Crystal record: CsPdC2N2Br (I4/mmm)

CsPdC2N2Br was modelled from CsNiC2N2Br (I4/mmm) by replacing Ni by Pd.

How was it computed?
r2SCAN: meta-GGA DFT (VASP), gave the structure
HSE06: hybrid DFT (Quantum ESPRESSO), at the r2SCAN geometry
PBEsol: plane-wave DFT (VASP), relaxed for itself

Computing times, on virtual CPUs of a shared Intel Xeon server
Method | k-points | One run
r2SCAN (VASP) | 5×5×5 | not given
PBEsol (VASP) | 5×5×5 | not given
HSE06 (Quantum ESPRESSO) | 3×3×3 | 23 min on 16 CPUs
PBEsol+DMFT (w2dynamics) | 6×6×6 | not given
One run is the wall time to compute the 14-atom cell from scratch, at fixed geometry with those k-points, plus any analysis of its bands, orbitals and charges, which differs between methods. DMFT's k-points and times are for primitive cells, which can have fewer atoms, and one run covers its bands and all the iterations of its loop.

The HSE06 k-mesh misses a band edge, which was reached by a step of 0.23 eV along the r2SCAN bands. The formation energy's elemental references include the Br2 molecule and diamond-cubic C.

What does the calculation predict?
Band gap (eV): r2SCAN gives 1.22, HSE06 gives 2.52, PBEsol gives 1.18
Formation energy (eV/atom): r2SCAN gives −0.373, PBEsol gives −0.256
Volume per atom (Å³): r2SCAN gives 24.97, PBEsol gives 24.60
Harmonic-mean hole mass (m_e): PBEsol gives 1.00

In r2SCAN the gap is direct; the valence edge is mainly Br p and Pd d; the conduction edge is mainly Pd d. Dynamical mean-field theory (PBEsol+DMFT in w2dynamics; U = 5.2 eV and J = 0.7 eV on Pd d; a static U of 3 eV on Br p and 6 eV on N p) describes the paramagnet at 600 K. Such results depend on U and J, and a gap is typically 0.6 eV off. The paramagnet is an insulator, whose states are 8% Pd d just below the gap and 47% just above. It has a gap of about 1.4 eV and no large unscreened d moment.

What is known of its stability?
At 0 K, r2SCAN finds a vibration that is very soft or unstable.

Where are the atoms?
data_CsPdC2N2Br
_symmetry_space_group_name_H-M 'I4/mmm'
_symmetry_Int_Tables_number 139
_cell_length_a 7.213
_cell_length_b 7.213
_cell_length_c 13.44
_cell_angle_alpha 90
_cell_angle_beta 90
_cell_angle_gamma 90
loop_
_atom_site_label
_atom_site_fract_x
_atom_site_fract_y
_atom_site_fract_z
C1 0.1936 0.1936 0
N1 0.3076 0.3076 0
Pd1 0 0 0
Pd2 0 0 0.5
Br1 0 0 0.249
Cs1 0 0.5 0.25

Cs has 4 Br at 3.61 Å.